Relaxed structures from a DFT study of Sb on Zn's site in ZnO (P63mc)

They can include metastable forms and reference structures, such as a clean host or a free molecule. Learned potentials proposed many of the starting structures, and made any amorphous part.

A periodic cell (O36SbZn35, charge +2, net moment 1 μB), relaxed in DD-RSH-CAM:
72
Lattice="9.7064 0 0 4.8532 8.406 0 0 0 10.4233" pbc="T T T"
Zn 3.33 1.906 0.022
Zn 6.393 1.904 0.02
Zn 8.024 4.727 0.021
Zn 11.406 4.729 0.022
Zn 6.491 7.384 0.021
Zn 12.936 7.384 0.02
Zn 9.714 7.474 0.007
O 3.233 1.866 1.973
O 6.482 1.866 1.972
O 9.713 1.869 1.962
O 4.857 4.669 1.957
O 8.098 4.664 1.973
O 11.324 4.664 1.973
O 6.473 7.479 1.973
O 9.71 7.471 1.974
O 12.949 7.478 1.972
Zn 4.857 0.924 2.614
Zn 3.251 3.742 2.615
Zn 6.462 3.741 2.614
Zn 4.857 6.523 2.614
Zn 8.099 6.54 2.615
Zn 11.321 6.541 2.614
Zn 1.704 0.885 2.681
Zn 8.01 0.885 2.681
Zn 9.71 3.831 2.682
O 1.622 0.937 4.619
O 4.86 0.935 4.577
O 8.098 0.937 4.618
O 3.245 3.74 4.579
O 6.476 3.74 4.579
O 9.713 3.736 4.62
O 4.86 6.537 4.579
O 8.096 6.54 4.578
O 11.33 6.54 4.578
Zn 3.264 1.884 5.205
Zn 6.457 1.884 5.205
Zn 9.713 1.87 5.222
Zn 4.861 4.673 5.209
Zn 8.073 4.683 5.206
Zn 11.354 4.684 5.206
Zn 6.476 7.449 5.206
Zn 12.951 7.449 5.205
Zn 9.713 7.474 5.203
O 3.248 1.874 7.19
O 6.466 1.875 7.189
O 9.71 1.867 7.244
O 4.858 4.67 7.189
O 8.083 4.674 7.191
O 11.338 4.674 7.19
O 6.474 7.461 7.19
O 9.71 7.471 7.183
O 12.947 7.46 7.189
Zn 1.655 0.914 7.68
Zn 8.059 0.914 7.68
Zn 9.711 3.774 7.68
Zn 4.857 0.924 7.793
Zn 3.249 3.741 7.8
Zn 6.465 3.74 7.801
Zn 4.857 6.527 7.801
Zn 8.1 6.542 7.793
Zn 11.32 6.542 7.793
O 1.615 0.942 9.789
O 4.86 0.925 9.783
O 8.103 0.941 9.787
O 3.236 3.734 9.791
O 6.485 3.734 9.791
O 9.714 3.724 9.79
O 4.86 6.547 9.791
O 8.104 6.544 9.784
O 11.322 6.544 9.783
Sb 9.709 1.865 10.421
Zn 4.861 4.672 10.41

A periodic cell (O36SbZn35, charge +1), relaxed in DD-RSH-CAM:
72
Lattice="9.7064 0 0 4.8532 8.406 0 0 0 10.4233" pbc="T T T"
Zn 8.075 4.652 0.019
Zn 11.368 4.654 0.018
Sb 9.73 1.63 0.087
O 3.24 1.88 1.963
O 6.487 1.88 1.965
O 4.864 4.688 1.961
O 8.101 4.686 1.977
O 11.334 4.685 1.975
O 6.491 7.508 1.958
O 9.718 7.477 1.968
O 12.947 7.507 1.957
O 9.711 1.964 2.228
Zn 4.864 0.936 2.585
Zn 3.253 3.753 2.6
Zn 6.476 3.753 2.602
Zn 4.865 6.559 2.577
Zn 8.098 6.556 2.601
Zn 11.338 6.556 2.601
Zn 1.675 0.931 2.685
Zn 8.048 0.929 2.687
Zn 9.717 3.862 2.718
O 1.65 0.929 4.635
O 4.867 0.929 4.551
O 8.085 0.929 4.637
O 3.25 3.753 4.572
O 6.485 3.751 4.573
O 4.866 6.544 4.551
O 8.107 6.536 4.573
O 11.336 6.535 4.573
O 9.72 3.774 4.67
Zn 3.282 1.891 5.187
Zn 6.455 1.889 5.191
Zn 9.721 1.878 5.179
Zn 4.868 4.684 5.197
Zn 8.08 4.688 5.239
Zn 11.361 4.687 5.239
Zn 6.486 7.446 5.194
Zn 12.955 7.447 5.198
Zn 9.722 7.475 5.197
O 9.719 1.834 7.18
O 3.282 1.888 7.154
O 6.452 1.886 7.159
O 8.107 4.649 7.226
O 11.33 4.65 7.226
O 4.864 4.676 7.179
O 6.493 7.434 7.169
O 12.944 7.437 7.174
O 9.717 7.463 7.179
Zn 1.679 0.912 7.646
Zn 8.054 0.914 7.656
Zn 9.718 3.696 7.744
Zn 4.865 0.922 7.79
Zn 3.263 3.735 7.806
Zn 6.466 3.735 7.806
Zn 4.865 6.535 7.799
Zn 8.111 6.525 7.804
Zn 11.322 6.527 7.803
O 1.774 0.921 9.647
O 7.98 0.928 9.665
O 4.871 0.905 9.773
O 3.259 3.744 9.793
O 6.476 3.744 9.792
O 8.128 6.486 9.791
O 11.313 6.489 9.789
O 4.868 6.57 9.786
O 9.722 3.517 9.852
Zn 3.331 1.892 10.416
Zn 6.409 1.894 10.419
Zn 4.869 4.7 10.412
Zn 6.529 7.428 10.404
Zn 12.915 7.424 10.406
Zn 9.721 7.458 10.422
